Relaxed structures: MgV2HfO6

In MgV2HfO6, one Hf atom in 4 was replaced by Zr, Sb or Ta. All runs used one cell of 40 atoms, in which the atoms and the lattice relaxed.

MgV2HfO6 (R3), spin-polarized, relaxed in r2SCAN:
{"group": "R3", "cell": {"a": 5.157, "c": 13.937}, "sites": [["Hf", "3a", 0, 0, 0.5002], ["Mg", "3a", 0, 0, 0.9993], ["O", "9b", 0.0167, 0.3106, 0.8906], ["O", "9b", 0.017, 0.7087, 0.3917], ["V", "3a", 0, 0, 0.2932], ["V", "3a", 0, 0, 0.7906]]}

MgV2HfO6 (R3), spin-polarized, relaxed in PBEsol:
{"group": "R3", "cell": {"a": 5.124, "c": 13.833}, "sites": [["Hf", "3a", 0, 0, 0.4994], ["Mg", "3a", 0, 0, 0.0006], ["O", "9b", 0.0417, 0.3523, 0.7769], ["O", "9b", 0.0438, 0.6903, 0.2761], ["V", "3a", 0, 0, 0.2071], ["V", "3a", 0, 0, 0.7037]]}

Zr substituting for Hf in MgV2HfO6 (R3), 1 in 4, spin-polarized, relaxed in r2SCAN:
{"group": "R3", "cell": {"a": 10.321, "c": 13.929}, "sites": [["Hf", "9b", 0.1665, 0.8329, 0.8335], ["Mg", "3a", 0, 0, 0.9992], ["Mg", "9b", 0.0006, 0.5002, 0.9995], ["O", "9b", 0.0191, 0.3419, 0.2239], ["O", "9b", 0.0196, 0.842, 0.224], ["O", "9b", 0.0211, 0.179, 0.7245], ["O", "9b", 0.0216, 0.6799, 0.7245], ["O", "9b", 0.1548, 0.0094, 0.3917], ["O", "9b", 0.155, 0.1469, 0.8905], ["O", "9b", 0.1561, 0.6788, 0.2235], ["O", "9b", 0.1583, 0.4796, 0.7253], ["V", "3a", 0, 0, 0.2941], ["V", "3a", 0, 0, 0.7905], ["V", "9b", 0.0006, 0.5002, 0.7905], ["V", "9b", 0.1669, 0.8329, 0.6264], ["Zr", "3a", 0, 0, 0.5028]]}

Zr substituting for Hf in MgV2HfO6 (R3), 1 in 4, spin-polarized, relaxed in PBEsol:
{"group": "R3", "cell": {"a": 10.254, "c": 13.819}, "sites": [["Hf", "9b", 0.1665, 0.8328, 0.8339], ["Mg", "3a", 0, 0, 0.9994], ["Mg", "9b", 0.0005, 0.5004, 0.9995], ["O", "9b", 0.0207, 0.8451, 0.2233], ["O", "9b", 0.0209, 0.3447, 0.2229], ["O", "9b", 0.022, 0.1766, 0.7234], ["O", "9b", 0.022, 0.6767, 0.7239], ["O", "9b", 0.1528, 0.676, 0.2229], ["O", "9b", 0.1551, 0.4782, 0.7238], ["O", "9b", 0.157, 0.1457, 0.8897], ["O", "9b", 0.1571, 0.0124, 0.3904], ["V", "3a", 0, 0, 0.2973], ["V", "3a", 0, 0, 0.7928], ["V", "9b", 0.1665, 0.3335, 0.1261], ["V", "9b", 0.1668, 0.3336, 0.6294], ["Zr", "3a", 0, 0, 0.5029]]}

Sb substituting for Hf in MgV2HfO6 (R3), 1 in 4, spin-polarized, relaxed in r2SCAN:
{"group": "R3", "cell": {"a": 10.326, "c": 13.943}, "sites": [["Hf", "9b", 0.0005, 0.4994, 0.4998], ["Mg", "3a", 0, 0, 0.9986], ["Mg", "9b", 0.1672, 0.3346, 0.3329], ["O", "9b", 0.0189, 0.6768, 0.7245], ["O", "9b", 0.0197, 0.3369, 0.2252], ["O", "9b", 0.021, 0.1803, 0.7253], ["O", "9b", 0.0223, 0.8377, 0.2229], ["O", "9b", 0.1525, 0.0063, 0.3963], ["O", "9b", 0.157, 0.1464, 0.8893], ["O", "9b", 0.1613, 0.4777, 0.7235], ["O", "9b", 0.1658, 0.6738, 0.2236], ["Sb", "3a", 0, 0, 0.4926], ["V", "3a", 0, 0, 0.2882], ["V", "3a", 0, 0, 0.7905], ["V", "9b", 0.0021, 0.5024, 0.7923], ["V", "9b", 0.1655, 0.3338, 0.6277]]}

Ta substituting for Hf in MgV2HfO6 (R3), 1 in 4, spin-polarized, relaxed in r2SCAN:
{"group": "R3", "cell": {"a": 10.304, "c": 13.963}, "sites": [["Hf", "9b", 0.0028, 0.5013, 0.5002], ["Mg", "3a", 0, 0, 0.9997], ["Mg", "9b", 0.0005, 0.5015, 0.9987], ["O", "9b", 0.0163, 0.8371, 0.2251], ["O", "9b", 0.0192, 0.679, 0.7263], ["O", "9b", 0.0197, 0.1782, 0.7244], ["O", "9b", 0.0225, 0.3409, 0.2234], ["O", "9b", 0.1477, 0.0032, 0.3915], ["O", "9b", 0.1559, 0.4798, 0.726], ["O", "9b", 0.1571, 0.1463, 0.8913], ["O", "9b", 0.1689, 0.6764, 0.2212], ["Ta", "3a", 0, 0, 0.4937], ["V", "3a", 0, 0, 0.2903], ["V", "3a", 0, 0, 0.7921], ["V", "9b", 0.0003, 0.5006, 0.7913], ["V", "9b", 0.0011, 0.4969, 0.2955]]}

Ta substituting for Hf in MgV2HfO6 (R3), 1 in 4, spin-polarized, relaxed in PBEsol:
{"group": "R3", "cell": {"a": 10.228, "c": 13.902}, "sites": [["Hf", "9b", 0.0008, 0.4995, 0.5002], ["Mg", "3a", 0, 0, 0.999], ["Mg", "9b", 0.1671, 0.832, 0.3322], ["O", "9b", 0.0206, 0.6767, 0.7242], ["O", "9b", 0.0213, 0.1772, 0.7247], ["O", "9b", 0.0214, 0.8418, 0.2234], ["O", "9b", 0.0222, 0.3439, 0.224], ["O", "9b", 0.1522, 0.0061, 0.3914], ["O", "9b", 0.1551, 0.4787, 0.7244], ["O", "9b", 0.1581, 0.1462, 0.8901], ["O", "9b", 0.1645, 0.6715, 0.2219], ["Ta", "3a", 0, 0, 0.4936], ["V", "3a", 0, 0, 0.2928], ["V", "3a", 0, 0, 0.7933], ["V", "9b", 0.1652, 0.3341, 0.6308], ["V", "9b", 0.1671, 0.8327, 0.1265]]}
